Relaxed structures: HgZn3S3Se

One point defect at a time was put into HgZn3S3Se: Se-on-S antisite (site 5 of 6); Se vacancy (next to 4 Zn). The perfect cell has 48 atoms. Its lattice was held, and the atoms relaxed.

HgZn3S3Se (R3m), relaxed in HSE06:
{"group": "R3m", "cell": {"a": 3.965, "c": 78.178}, "sites": [["Hg", "3a", 0, 0, 0.2515], ["Hg", "3a", 0, 0, 0.4969], ["S", "3a", 0, 0, 0.0918], ["S", "3a", 0, 0, 0.3859], ["S", "3a", 0, 0, 0.4645], ["S", "3a", 0, 0, 0.5983], ["S", "3a", 0, 0, 0.8437], ["S", "3a", 0, 0, 0.9707], ["Se", "3a", 0, 0, 0.2179], ["Se", "3a", 0, 0, 0.6785], ["Zn", "3a", 0, 0, 0.0006], ["Zn", "3a", 0, 0, 0.1219], ["Zn", "3a", 0, 0, 0.4159], ["Zn", "3a", 0, 0, 0.6282], ["Zn", "3a", 0, 0, 0.71], ["Zn", "3a", 0, 0, 0.8736]]}

HgZn3S3Se (R3m), relaxed in PBEsol:
{"group": "R3m", "cell": {"a": 3.914, "c": 77.502}, "sites": [["Hg", "3a", 0, 0, 0.5035], ["Hg", "3a", 0, 0, 0.7485], ["S", "3a", 0, 0, 0.0291], ["S", "3a", 0, 0, 0.1562], ["S", "3a", 0, 0, 0.4013], ["S", "3a", 0, 0, 0.5358], ["S", "3a", 0, 0, 0.6141], ["S", "3a", 0, 0, 0.9083], ["Se", "3a", 0, 0, 0.3213], ["Se", "3a", 0, 0, 0.7821], ["Zn", "3a", 0, 0, 0.1265], ["Zn", "3a", 0, 0, 0.2899], ["Zn", "3a", 0, 0, 0.3716], ["Zn", "3a", 0, 0, 0.5842], ["Zn", "3a", 0, 0, 0.8783], ["Zn", "3a", 0, 0, 0.9993]]}

HgZn3S3Se (R3m), relaxed in r2SCAN:
{"group": "R3m", "cell": {"a": 3.938, "c": 78.145}, "sites": [["Hg", "3a", 0, 0, 0.5035], ["Hg", "3a", 0, 0, 0.7486], ["S", "3a", 0, 0, 0.029], ["S", "3a", 0, 0, 0.1561], ["S", "3a", 0, 0, 0.4011], ["S", "3a", 0, 0, 0.5359], ["S", "3a", 0, 0, 0.6141], ["S", "3a", 0, 0, 0.9083], ["Se", "3a", 0, 0, 0.3213], ["Se", "3a", 0, 0, 0.7822], ["Zn", "3a", 0, 0, 0.1265], ["Zn", "3a", 0, 0, 0.29], ["Zn", "3a", 0, 0, 0.3715], ["Zn", "3a", 0, 0, 0.5843], ["Zn", "3a", 0, 0, 0.8784], ["Zn", "3a", 0, 0, 0.9992]]}

A neutral Se-on-S antisite (site 5 of 6) in HgZn3S3Se (R3m), 48-atom cell, relaxed in HSE06:
48
Lattice="-5.9477 3.4339 0 0 6.8678 0 1.9826 -1.1446 -26.0592" pbc="T T T"
Zn -3.965 2.296 -25.979
Zn -0.006 2.286 -25.979
Zn -1.976 5.72 -25.979
Se 0 0 -25.103
Se -1.983 3.434 -25.103
Se -3.965 6.868 -25.116
Zn -3.965 6.868 -22.658
Zn 0 0 -22.649
Zn -1.982 3.434 -22.649
S -3.965 4.58 -21.938
S 0.001 4.578 -21.937
S -1.984 8.012 -21.938
Zn -3.965 4.58 -19.597
Zn 0.001 4.578 -19.595
Zn -1.983 8.012 -19.597
S -3.965 2.29 -18.88
S -0.001 2.289 -18.88
S -1.983 5.723 -18.88
Zn -3.963 2.291 -16.534
Zn 0 2.287 -16.534
Zn -1.985 5.724 -16.534
S -1.983 1.145 -15.812
S -3.965 4.579 -15.812
S 0 4.579 -15.821
Hg -1.983 1.145 -13.284
Hg -3.965 4.579 -13.284
Hg 0 4.579 -13.299
S -1.979 3.436 -12.243
S -3.969 6.87 -12.243
S 0 6.863 -12.243
Zn -1.98 3.435 -9.914
Zn -3.967 6.869 -9.914
Zn 0 6.865 -9.914
Se -3.959 2.293 -9.063
Se 0 2.282 -9.063
Se -1.989 5.727 -9.063
Hg 0 2.221 -6.445
Hg -3.906 2.323 -6.445
Hg -2.041 5.757 -6.445
S -1.982 1.144 -5.334
S -3.965 4.578 -5.334
Se 0 4.578 -5.348
Zn -1.982 1.145 -2.996
Zn -3.965 4.578 -2.996
Zn 0 4.578 -2.907
S 0 0.012 -2.259
S -1.993 3.428 -2.259
S -3.955 6.862 -2.259

A neutral Se-on-S antisite (site 5 of 6) in HgZn3S3Se (R3m), 48-atom cell, relaxed in PBEsol:
48
Lattice="-5.8717 3.39 0 0 6.78 0 1.9572 -1.13 -25.8341" pbc="T T T"
Zn -3.915 2.267 -25.745
Zn -0.006 2.257 -25.745
Zn -1.951 5.647 -25.745
Se 0 0 -24.872
Se -1.957 3.39 -24.872
Se -3.915 6.78 -24.886
Zn -3.915 6.78 -22.455
Zn 0 0 -22.445
Zn -1.957 3.39 -22.445
S -3.914 4.521 -21.75
S -1.958 7.909 -21.75
S 0.001 4.519 -21.749
Zn -3.914 4.521 -19.435
Zn 0.001 4.519 -19.434
Zn -1.958 7.909 -19.435
S -3.914 2.261 -18.73
S 0 2.259 -18.73
S -1.957 5.65 -18.73
Zn -3.912 2.262 -16.408
Zn 0 2.257 -16.408
Zn -1.959 5.651 -16.408
S -1.957 1.13 -15.701
S -3.914 4.52 -15.701
S 0 4.52 -15.711
Hg -1.957 1.13 -13.197
Hg -3.914 4.52 -13.197
Hg 0 4.52 -13.215
S -1.952 3.393 -12.13
S -3.919 6.783 -12.13
S 0 6.775 -12.13
Zn -1.955 3.391 -9.836
Zn -3.917 6.781 -9.836
Zn 0 6.777 -9.836
Se -3.909 2.263 -8.987
Se 0 2.253 -8.987
Se -1.963 5.653 -8.987
Hg 0 2.186 -6.394
Hg -3.85 2.297 -6.394
Hg -2.021 5.687 -6.394
S -1.957 1.13 -5.252
S -3.914 4.52 -5.252
Se 0 4.52 -5.273
Zn -1.957 1.13 -2.948
Zn -3.915 4.52 -2.948
Zn 0 4.52 -2.861
S 0 0.012 -2.222
S -1.968 3.384 -2.222
S -3.904 6.774 -2.222

A neutral Se-on-S antisite (site 5 of 6) in HgZn3S3Se (R3m), 48-atom cell, relaxed in r2SCAN:
48
Lattice="-5.9063 3.41 0 0 6.82 0 1.9688 -1.1367 -26.0483" pbc="T T T"
Zn -3.938 2.28 -25.955
Zn -0.006 2.27 -25.955
Zn -1.963 5.68 -25.955
Se 0 0 -25.078
Se -1.969 3.41 -25.078
Se -3.938 6.82 -25.09
Zn 0 0 -22.639
Zn -1.969 3.41 -22.639
Zn -3.938 6.82 -22.648
S -3.938 4.548 -21.931
S 0.001 4.546 -21.93
S -1.97 7.956 -21.931
Zn -3.937 4.548 -19.605
Zn 0.001 4.546 -19.604
Zn -1.97 7.956 -19.605
S -3.937 2.274 -18.887
S 0 2.272 -18.887
S -1.969 5.683 -18.887
Zn -3.935 2.275 -16.555
Zn 0 2.271 -16.555
Zn -1.971 5.685 -16.555
S -1.969 1.137 -15.837
S -3.938 4.547 -15.837
S 0 4.547 -15.847
Hg -1.969 1.137 -13.312
Hg -3.937 4.547 -13.312
Hg 0 4.547 -13.331
S -1.964 3.413 -12.221
S -3.942 6.823 -12.221
S 0 6.815 -12.221
Zn -1.967 3.411 -9.914
Zn -3.939 6.821 -9.914
Zn 0 6.818 -9.914
Se -3.932 2.277 -9.063
Se 0 2.267 -9.063
Se -1.974 5.687 -9.063
Hg 0 2.2 -6.45
Hg -3.874 2.31 -6.45
Hg -2.032 5.72 -6.45
S -1.969 1.137 -5.283
S -3.937 4.547 -5.283
Se 0 4.547 -5.308
Zn -1.969 1.137 -2.967
Zn -3.938 4.547 -2.967
Zn 0 4.547 -2.884
S 0 0.011 -2.23
S -1.979 3.405 -2.23
S -3.928 6.815 -2.23

A neutral Se vacancy (next to 4 Zn) in HgZn3S3Se (R3m), 48-atom cell, relaxed in HSE06:
47
Lattice="-5.9477 3.4339 0 0 6.8678 0 1.9826 -1.1446 -26.0592" pbc="T T T"
Zn -0.088 1.779 -25.743
Zn -1.585 6.055 -25.743
Se -1.882 3.493 -25.143
Se -3.966 6.751 -25.143
Zn -0.194 0.112 -23.105
Zn -2.113 3.498 -22.709
Zn -4.086 6.948 -22.709
S -4.144 4.618 -22.095
S -0.124 4.714 -22.095
S -2.09 1.207 -22.039
Zn -2.061 1.19 -19.687
Zn -4.102 4.617 -19.731
Zn -0.102 4.678 -19.731
S -4.057 2.342 -18.956
S -0.097 2.368 -18.965
S -2.099 5.767 -18.965
Zn -4.04 2.333 -16.593
Zn -0.07 2.339 -16.6
Zn -2.06 5.759 -16.6
S -2.049 1.183 -15.85
S -4.037 4.619 -15.839
S -0.071 4.621 -15.839
Hg -1.998 1.153 -13.31
Hg -3.981 4.59 -13.294
Hg -0.018 4.587 -13.294
S -0.016 0.009 -12.217
S -1.999 3.437 -12.214
S -3.976 6.88 -12.214
Zn 0.027 -0.015 -9.871
Zn -1.968 3.416 -9.866
Zn -3.942 6.864 -9.866
Se -3.945 2.278 -8.962
Se 0.028 2.275 -8.987
Se -1.956 5.706 -8.987
Hg 0.104 2.25 -6.35
Hg -1.897 5.653 -6.35
Hg -3.911 2.258 -6.302
S -1.898 1.096 -5.313
S -3.875 4.549 -5.223
S 0.071 4.515 -5.223
Zn -1.928 1.113 -2.985
Zn -3.816 4.546 -2.859
Zn 0.103 4.466 -2.859
S 0.084 -0.049 -2.263
S -1.893 3.312 -2.095
S -3.814 6.851 -2.095
Zn -5.615 3.242 0

A neutral Se vacancy (next to 4 Zn) in HgZn3S3Se (R3m), 48-atom cell, relaxed in PBEsol:
47
Lattice="-5.8717 3.39 0 0 6.78 0 1.9572 -1.13 -25.8341" pbc="T T T"
Zn -3.581 2.068 -25.817
Zn -0.093 1.708 -25.479
Zn -1.526 6.007 -25.479
Se -1.836 3.453 -24.917
Se -3.908 6.643 -24.917
Zn -0.203 0.117 -22.976
Zn -2.092 3.458 -22.509
Zn -4.04 6.863 -22.509
S -2.061 1.19 -21.866
S -4.107 4.556 -21.925
S -0.128 4.669 -21.925
Zn -4.053 4.555 -19.587
Zn -0.1 4.623 -19.587
Zn -2.03 1.172 -19.541
S -4.002 2.311 -18.817
S -0.095 2.343 -18.827
S -2.076 5.691 -18.827
Zn -3.987 2.302 -16.478
Zn -0.066 2.31 -16.486
Zn -2.033 5.683 -16.486
S -2.021 1.167 -15.747
S -3.985 4.559 -15.732
S -0.069 4.562 -15.732
Hg -1.975 1.14 -13.231
Hg -3.933 4.534 -13.209
Hg -0.021 4.529 -13.209
S -0.02 0.011 -12.102
S -1.977 3.393 -12.098
S -3.927 6.796 -12.098
Zn 0.025 -0.014 -9.79
Zn -1.949 3.372 -9.784
Zn -3.895 6.782 -9.784
Se 0.025 2.248 -8.906
Se -3.9 2.251 -8.87
Se -1.934 5.634 -8.906
Hg 0.107 2.226 -6.292
Hg -1.874 5.575 -6.292
Hg -3.875 2.237 -6.229
S -1.875 1.083 -5.237
S -3.825 4.499 -5.121
S 0.063 4.453 -5.121
Zn -1.902 1.098 -2.942
Zn 0.106 4.402 -2.786
Zn -3.759 4.487 -2.786
S 0.082 -0.047 -2.226
S -1.864 3.258 -2.03
S -3.753 6.765 -2.03

A neutral Se vacancy (next to 4 Zn) in HgZn3S3Se (R3m), 48-atom cell, relaxed in r2SCAN:
47
Lattice="-5.9063 3.41 0 0 6.82 0 1.9688 -1.1367 -26.0483" pbc="T T T"
Zn -3.592 2.074 -26.035
Zn -0.095 1.733 -25.695
Zn -1.548 6.035 -25.695
Se -1.861 3.468 -25.115
Se -3.934 6.698 -25.115
Zn -0.205 0.118 -23.162
Zn -2.103 3.476 -22.694
Zn -4.062 6.903 -22.694
S -4.127 4.584 -22.098
S -0.127 4.692 -22.098
S -2.074 1.197 -22.038
Zn -4.078 4.583 -19.751
Zn -0.102 4.651 -19.751
Zn -2.043 1.18 -19.704
S -4.028 2.326 -18.97
S -0.097 2.356 -18.98
S -2.089 5.726 -18.98
Zn -4.014 2.318 -16.622
Zn -0.07 2.325 -16.629
Zn -2.049 5.718 -16.629
S -2.037 1.176 -15.882
S -4.012 4.588 -15.867
S -0.073 4.59 -15.867
Hg -1.984 1.145 -13.346
Hg -3.953 4.559 -13.324
Hg -0.018 4.554 -13.324
S -0.018 0.01 -12.193
S -1.987 3.412 -12.19
S -3.948 6.835 -12.19
Zn 0.026 -0.015 -9.869
Zn -1.962 3.392 -9.863
Zn -3.919 6.823 -9.863
Se 0.024 2.262 -8.987
Se -1.947 5.668 -8.987
Se -3.922 2.265 -8.948
Hg 0.111 2.236 -6.356
Hg -1.881 5.606 -6.356
Hg -3.891 2.246 -6.284
S -1.88 1.085 -5.267
S -3.844 4.524 -5.16
S 0.066 4.477 -5.16
Zn -1.912 1.104 -2.961
Zn 0.106 4.427 -2.815
Zn -3.781 4.515 -2.815
S 0.086 -0.05 -2.233
S -1.876 3.278 -2.048
S -3.777 6.805 -2.048
